Relaxed structures: Cd3Mg2Se5

Shear strain was applied to Cd3Mg2Se5 between [1-100] and [11-20]. The strain is the decrease of the right angle between them, in hundredths of a radian. Indices refer to the conventional cell of the ordered crystal (R3m). On the cubic axes of the simpler crystal in which Mg and Cd aren't told apart, [11-20] is of the type <110> and [1-100] is of the type <211>. Only the atoms relaxed in the strained cells.

Cd3Mg2Se5 (R3m), relaxed in HSE06:
{"group": "R3m", "cell": {"a": 4.294, "c": 52.508}, "sites": [["Cd", "3a", 0, 0, 0.2014], ["Cd", "3a", 0, 0, 0.3982], ["Cd", "3a", 0, 0, 0.7999], ["Mg", "3a", 0, 0, 0.6014], ["Mg", "3a", 0, 0, 0.9992], ["Se", "3a", 0, 0, 0.1508], ["Se", "3a", 0, 0, 0.3476], ["Se", "3a", 0, 0, 0.5524], ["Se", "3a", 0, 0, 0.7493], ["Se", "3a", 0, 0, 0.95]]}

Cd3Mg2Se5 (R3m), relaxed in PBEsol:
{"group": "R3m", "cell": {"a": 4.265, "c": 52.074}, "sites": [["Cd", "3a", 0, 0, 0.2001], ["Cd", "3a", 0, 0, 0.6015], ["Cd", "3a", 0, 0, 0.7989], ["Mg", "3a", 0, 0, 0.0006], ["Mg", "3a", 0, 0, 0.3988], ["Se", "3a", 0, 0, 0.05], ["Se", "3a", 0, 0, 0.2506], ["Se", "3a", 0, 0, 0.4481], ["Se", "3a", 0, 0, 0.6521], ["Se", "3a", 0, 0, 0.8494]]}

Cd3Mg2Se5 (R3m), relaxed in r2SCAN:
{"group": "R3m", "cell": {"a": 4.287, "c": 52.461}, "sites": [["Cd", "3a", 0, 0, 0.2013], ["Cd", "3a", 0, 0, 0.3982], ["Cd", "3a", 0, 0, 0.7998], ["Mg", "3a", 0, 0, 0.6014], ["Mg", "3a", 0, 0, 0.9992], ["Se", "3a", 0, 0, 0.1508], ["Se", "3a", 0, 0, 0.3475], ["Se", "3a", 0, 0, 0.5524], ["Se", "3a", 0, 0, 0.7493], ["Se", "3a", 0, 0, 0.95]]}

Cd3Mg2Se5 (R3m), +1.2% shear strain between [1-100] and [11-20], relaxed in HSE06:
10
Lattice="3.7058 -2.1247 0 -0.0258 -4.2939 0 -1.2267 2.1395 -17.5042" pbc="T T T"
Mg 2.453 -4.276 -17.46
Se 2.453 -4.284 -14.879
Mg 1.227 -2.134 -14.078
Se 1.227 -2.144 -11.502
Cd 0 0.009 -10.573
Se 0 -0.005 -7.918
Cd 2.453 -4.272 -6.995
Se 2.453 -4.287 -4.338
Cd 1.227 -2.135 -3.408
Se 1.227 -2.147 -0.747

Cd3Mg2Se5 (R3m), +1.2% shear strain between [1-100] and [11-20], relaxed in PBEsol:
10
Lattice="3.6807 -2.1103 0 -0.0256 -4.2649 0 -1.2184 2.125 -17.358" pbc="T T T"
Mg 2.437 -4.246 -17.329
Se 2.437 -4.255 -14.754
Mg 1.218 -2.119 -13.951
Se 1.218 -2.131 -11.381
Cd 0 0.007 -10.471
Se 0 -0.006 -7.842
Cd 2.437 -4.243 -6.938
Se 2.437 -4.257 -4.307
Cd 1.218 -2.119 -3.395
Se 1.218 -2.132 -0.761

Cd3Mg2Se5 (R3m), +1.2% shear strain between [1-100] and [11-20], relaxed in r2SCAN:
10
Lattice="3.6995 -2.1211 0 -0.0257 -4.2867 0 -1.2246 2.1359 -17.4876" pbc="T T T"
Mg 2.449 -4.27 -17.445
Se 2.449 -4.276 -14.866
Mg 1.225 -2.13 -14.066
Se 1.225 -2.139 -11.493
Cd 0 0.01 -10.561
Se 0 -0.006 -7.911
Cd 2.449 -4.264 -6.987
Se 2.449 -4.28 -4.334
Cd 1.225 -2.131 -3.403
Se 1.225 -2.144 -0.745

Cd3Mg2Se5 (R3m), +2.4% shear strain between [1-100] and [11-20], relaxed in HSE06:
10
Lattice="3.6929 -2.1023 0 -0.0515 -4.2939 0 -1.2138 2.1321 -17.5042" pbc="T T T"
Mg 2.427 -4.259 -17.46
Se 2.427 -4.273 -14.879
Mg 1.213 -2.121 -14.078
Se 1.214 -2.14 -11.502
Cd 0 0.017 -10.573
Se 0 -0.011 -7.918
Cd 2.428 -4.25 -6.995
Se 2.428 -4.279 -4.338
Cd 1.214 -2.122 -3.408
Se 1.214 -2.147 -0.747

Cd3Mg2Se5 (R3m), +2.4% shear strain between [1-100] and [11-20], relaxed in PBEsol:
10
Lattice="3.6679 -2.0881 0 -0.0512 -4.2649 0 -1.2056 2.1177 -17.358" pbc="T T T"
Mg 2.411 -4.227 -17.329
Se 2.411 -4.245 -14.754
Mg 1.205 -2.105 -13.951
Se 1.206 -2.129 -11.381
Cd 0 0.014 -10.471
Se 0 -0.012 -7.842
Cd 2.411 -4.221 -6.938
Se 2.411 -4.249 -4.307
Cd 1.206 -2.106 -3.395
Se 1.206 -2.132 -0.761

Cd3Mg2Se5 (R3m), +2.4% shear strain between [1-100] and [11-20], relaxed in r2SCAN:
10
Lattice="3.6867 -2.0988 0 -0.0514 -4.2867 0 -1.2117 2.1285 -17.4876" pbc="T T T"
Mg 2.423 -4.253 -17.445
Se 2.423 -4.266 -14.867
Mg 1.211 -2.117 -14.066
Se 1.212 -2.136 -11.493
Cd 0 0.019 -10.561
Se 0 -0.011 -7.911
Cd 2.424 -4.242 -6.987
Se 2.424 -4.273 -4.334
Cd 1.212 -2.118 -3.402
Se 1.212 -2.145 -0.745

Cd3Mg2Se5 (R3m), +3.6% shear strain between [1-100] and [11-20], relaxed in HSE06:
10
Lattice="3.68 -2.08 0 -0.0773 -4.2939 0 -1.2009 2.1247 -17.5042" pbc="T T T"
Mg 2.401 -4.241 -17.46
Se 2.402 -4.263 -14.879
Mg 1.2 -2.107 -14.078
Se 1.201 -2.137 -11.502
Cd 0 0.026 -10.573
Se 0 -0.016 -7.918
Cd 2.402 -4.228 -6.995
Se 2.403 -4.272 -4.338
Cd 1.201 -2.11 -3.407
Se 1.201 -2.147 -0.747

Cd3Mg2Se5 (R3m), +3.6% shear strain between [1-100] and [11-20], relaxed in PBEsol:
10
Lattice="3.6551 -2.066 0 -0.0768 -4.2649 0 -1.1928 2.1103 -17.358" pbc="T T T"
Mg 2.385 -4.208 -17.329
Se 2.385 -4.235 -14.754
Mg 1.192 -2.091 -13.951
Se 1.193 -2.127 -11.381
Cd 0 0.022 -10.471
Se 0 -0.018 -7.842
Cd 2.386 -4.2 -6.938
Se 2.386 -4.241 -4.307
Cd 1.193 -2.093 -3.395
Se 1.193 -2.131 -0.761

Cd3Mg2Se5 (R3m), +3.6% shear strain between [1-100] and [11-20], relaxed in r2SCAN:
10
Lattice="3.6738 -2.0765 0 -0.0772 -4.2867 0 -1.1989 2.1211 -17.4876" pbc="T T T"
Mg 2.397 -4.236 -17.445
Se 2.398 -4.256 -14.867
Mg 1.198 -2.103 -14.065
Se 1.199 -2.132 -11.493
Cd 0 0.029 -10.561
Se 0.001 -0.017 -7.911
Cd 2.398 -4.22 -6.987
Se 2.399 -4.266 -4.334
Cd 1.199 -2.106 -3.402
Se 1.199 -2.146 -0.745
